Relaxed structures: Cu2ZnSiO4

In Cu2ZnSiO4, every Zn atom was replaced by Mg or Cd. Each began in the structure of Cu2ZnSiO4, and the atoms and the lattice relaxed within its symmetry.

Cu2ZnSiO4 (C2/m), relaxed in LDA (VASP):
{"group": "C2/m", "cell": {"a": 11.267, "b": 2.794, "c": 5.173, "beta": 98.11}, "sites": [["Cu", "4i", 0.2481, 0.5, 0.7855], ["O", "4i", 0.0846, 0.5, 0.7394], ["O", "4i", 0.087, 0, 0.1609], ["Si", "2b", 0, 0.5, 0], ["Zn", "2c", 0, 0, 0.5]]}

Cu2ZnSiO4 (C2/m), relaxed in BEEF-vdW (VASP):
{"group": "C2/m", "cell": {"a": 11.548, "b": 2.871, "c": 5.322, "beta": 97.81}, "sites": [["Cu", "4i", 0.2475, 0.5, 0.7817], ["O", "4i", 0.0824, 0.5, 0.7414], ["O", "4i", 0.0862, 0, 0.1569], ["Si", "2b", 0, 0.5, 0], ["Zn", "2c", 0, 0, 0.5]]}

Cu2ZnSiO4 (C2/m), relaxed in PBE0 (our DFT code):
{"group": "C2/m", "cell": {"a": 11.341, "b": 2.829, "c": 5.245, "beta": 97.96}, "sites": [["Cu", "4i", 0.2474, 0.5, 0.7805], ["O", "4i", 0.0828, 0.5, 0.7408], ["O", "4i", 0.0867, 0, 0.1571], ["Si", "2b", 0, 0.5, 0], ["Zn", "2c", 0, 0, 0.5]]}

Cu2ZnSiO4 (C2/m), relaxed in vdW-DF (SIESTA):
{"group": "C2/m", "cell": {"a": 11.638, "b": 2.898, "c": 5.339, "beta": 97.52}, "sites": [["Cu", "4i", 0.2476, 0.5, 0.78], ["O", "4i", 0.0827, 0.5, 0.7398], ["O", "4i", 0.0861, 0, 0.1581], ["Si", "2b", 0, 0.5, 0], ["Zn", "2c", 0, 0, 0.5]]}

Cu2MgSiO4 (C2/m), relaxed in PBEsol (our DFT code):
{"group": "C2/m", "cell": {"a": 11.294, "b": 2.834, "c": 5.118, "beta": 97.8}, "sites": [["Cu", "4i", 0.2475, 0.5, 0.7791], ["Mg", "2c", 0, 0, 0.5], ["O", "4i", 0.0833, 0.5, 0.7354], ["O", "4i", 0.0866, 0, 0.1658], ["Si", "2b", 0, 0.5, 0]]}

Cu2MgSiO4 (C2/m), relaxed in BEEF-vdW (VASP):
{"group": "C2/m", "cell": {"a": 11.503, "b": 2.883, "c": 5.17, "beta": 97.53}, "sites": [["Cu", "4i", 0.2472, 0.5, 0.7743], ["Mg", "2c", 0, 0, 0.5], ["O", "4i", 0.0817, 0.5, 0.7348], ["O", "4i", 0.0857, 0, 0.1651], ["Si", "2b", 0, 0.5, 0]]}

Cu2MgSiO4 (C2/m), relaxed in PBE0 (our DFT code):
{"group": "C2/m", "cell": {"a": 11.306, "b": 2.84, "c": 5.12, "beta": 97.67}, "sites": [["Cu", "4i", 0.2474, 0.5, 0.7747], ["Mg", "2c", 0, 0, 0.5], ["O", "4i", 0.0825, 0.5, 0.7358], ["O", "4i", 0.0862, 0, 0.1639], ["Si", "2b", 0, 0.5, 0]]}

Cu2MgSiO4 (C2/m), relaxed in HSE06 (our DFT code):
{"group": "C2/m", "cell": {"a": 11.309, "b": 2.84, "c": 5.12, "beta": 97.68}, "sites": [["Cu", "4i", 0.2474, 0.5, 0.775], ["Mg", "2c", 0, 0, 0.5], ["O", "4i", 0.0825, 0.5, 0.7358], ["O", "4i", 0.0862, 0, 0.1639], ["Si", "2b", 0, 0.5, 0]]}

Cu2MgSiO4 (C2/m), relaxed in vdW-DF (SIESTA):
{"group": "C2/m", "cell": {"a": 11.601, "b": 2.911, "c": 5.198, "beta": 97.39}, "sites": [["Cu", "4i", 0.2472, 0.5, 0.773], ["Mg", "2c", 0, 0, 0.5], ["O", "4i", 0.0818, 0.5, 0.7335], ["O", "4i", 0.0857, 0, 0.1657], ["Si", "2b", 0, 0.5, 0]]}

Cu2CdSiO4 (C2/m), relaxed in PBEsol (our DFT code):
{"group": "C2/m", "cell": {"a": 11.341, "b": 2.873, "c": 5.723, "beta": 97.06}, "sites": [["Cd", "2c", 0, 0, 0.5], ["Cu", "4i", 0.2497, 0, 0.1883], ["O", "4i", 0.0856, 0, 0.1459], ["O", "4i", 0.0876, 0.5, 0.767], ["Si", "2b", 0, 0.5, 0]]}

Cu2CdSiO4 (C2/m), relaxed in LDA (VASP):
{"group": "C2/m", "cell": {"a": 11.266, "b": 2.848, "c": 5.686, "beta": 96.95}, "sites": [["Cd", "2c", 0, 0, 0.5], ["Cu", "4i", 0.2493, 0, 0.1873], ["O", "4i", 0.0855, 0, 0.146], ["O", "4i", 0.0886, 0.5, 0.7674], ["Si", "2b", 0, 0.5, 0]]}

Cu2CdSiO4 (C2/m), relaxed in BEEF-vdW (VASP):
{"group": "C2/m", "cell": {"a": 11.546, "b": 2.939, "c": 5.816, "beta": 96.58}, "sites": [["Cd", "2c", 0, 0, 0.5], ["Cu", "4i", 0.2499, 0, 0.1932], ["O", "4i", 0.0849, 0, 0.1435], ["O", "4i", 0.0863, 0.5, 0.7684], ["Si", "2b", 0, 0.5, 0]]}

Cu2CdSiO4 (C2/m), relaxed in PBE0 (our DFT code):
{"group": "C2/m", "cell": {"a": 11.342, "b": 2.895, "c": 5.712, "beta": 96.85}, "sites": [["Cd", "2c", 0, 0, 0.5], ["Cu", "4i", 0.2499, 0.5, 0.8045], ["O", "4i", 0.0855, 0, 0.1438], ["O", "4i", 0.0862, 0.5, 0.7663], ["Si", "2b", 0, 0.5, 0]]}

Cu2CdSiO4 (C2/m), relaxed in HSE06 (our DFT code):
{"group": "C2/m", "cell": {"a": 11.346, "b": 2.895, "c": 5.713, "beta": 96.88}, "sites": [["Cd", "2c", 0, 0, 0.5], ["Cu", "4i", 0.2498, 0.5, 0.8048], ["O", "4i", 0.0855, 0, 0.1438], ["O", "4i", 0.0862, 0.5, 0.7664], ["Si", "2b", 0, 0.5, 0]]}

Cu2CdSiO4 (C2/m), relaxed in vdW-DF (SIESTA):
{"group": "C2/m", "cell": {"a": 11.646, "b": 2.97, "c": 5.84, "beta": 96.53}, "sites": [["Cd", "2c", 0, 0, 0.5], ["Cu", "4i", 0.2499, 0, 0.1928], ["O", "4i", 0.0849, 0, 0.1445], ["O", "4i", 0.0863, 0.5, 0.7667], ["Si", "2b", 0, 0.5, 0]]}

Cu2CdSiO4 (C2/m), held on the lattice of Cu2ZnSiO4, relaxed in r2SCAN (our DFT code):
{"group": "C2/m", "cell": {"a": 11.364, "b": 2.815, "c": 5.222, "beta": 98.06}, "sites": [["Cd", "2c", 0, 0, 0.5], ["Cu", "4i", 0.2473, 0, 0.2087], ["O", "4i", 0.085, 0, 0.1576], ["O", "4i", 0.0933, 0.5, 0.7711], ["Si", "2b", 0, 0.5, 0]]}

Cu2CdSiO4 (C2/m), held on the lattice of Cu2ZnSiO4, relaxed in PBEsol (our DFT code):
{"group": "C2/m", "cell": {"a": 11.345, "b": 2.816, "c": 5.224, "beta": 98.1}, "sites": [["Cd", "2c", 0, 0, 0.5], ["Cu", "4i", 0.2472, 0, 0.2073], ["O", "4i", 0.0853, 0, 0.158], ["O", "4i", 0.0937, 0.5, 0.7699], ["Si", "2b", 0, 0.5, 0]]}

Cu2CdSiO4 (C2/m), held on the lattice of Cu2ZnSiO4, relaxed in BEEF-vdW (VASP):
{"group": "C2/m", "cell": {"a": 11.548, "b": 2.87, "c": 5.323, "beta": 97.81}, "sites": [["Cd", "2c", 0, 0, 0.5], ["Cu", "4i", 0.2475, 0, 0.2109], ["O", "4i", 0.0845, 0, 0.156], ["O", "4i", 0.0922, 0.5, 0.7716], ["Si", "2b", 0, 0.5, 0]]}

Cu2CdSiO4 (C2/m), held on the lattice of Cu2ZnSiO4, relaxed in PBE0 (our DFT code):
{"group": "C2/m", "cell": {"a": 11.341, "b": 2.829, "c": 5.245, "beta": 97.97}, "sites": [["Cd", "2c", 0, 0, 0.5], ["Cu", "4i", 0.2475, 0, 0.2115], ["O", "4i", 0.0848, 0, 0.1568], ["O", "4i", 0.0925, 0.5, 0.7703], ["Si", "2b", 0, 0.5, 0]]}

Cu2CdSiO4 (C2/m), held on the lattice of Cu2ZnSiO4, relaxed in HSE06 (our DFT code):
{"group": "C2/m", "cell": {"a": 11.345, "b": 2.829, "c": 5.247, "beta": 97.98}, "sites": [["Cd", "2c", 0, 0, 0.5], ["Cu", "4i", 0.2475, 0, 0.2111], ["O", "4i", 0.0848, 0, 0.1568], ["O", "4i", 0.0925, 0.5, 0.7703], ["Si", "2b", 0, 0.5, 0]]}

Cu2CdSiO4 (C2/m), held on the lattice of Cu2ZnSiO4, relaxed in vdW-DF (SIESTA):
{"group": "C2/m", "cell": {"a": 11.638, "b": 2.898, "c": 5.339, "beta": 97.53}, "sites": [["Cd", "2c", 0, 0, 0.5], ["Cu", "4i", 0.2475, 0, 0.2116], ["O", "4i", 0.0845, 0, 0.1561], ["O", "4i", 0.0922, 0.5, 0.769], ["Si", "2b", 0, 0.5, 0]]}
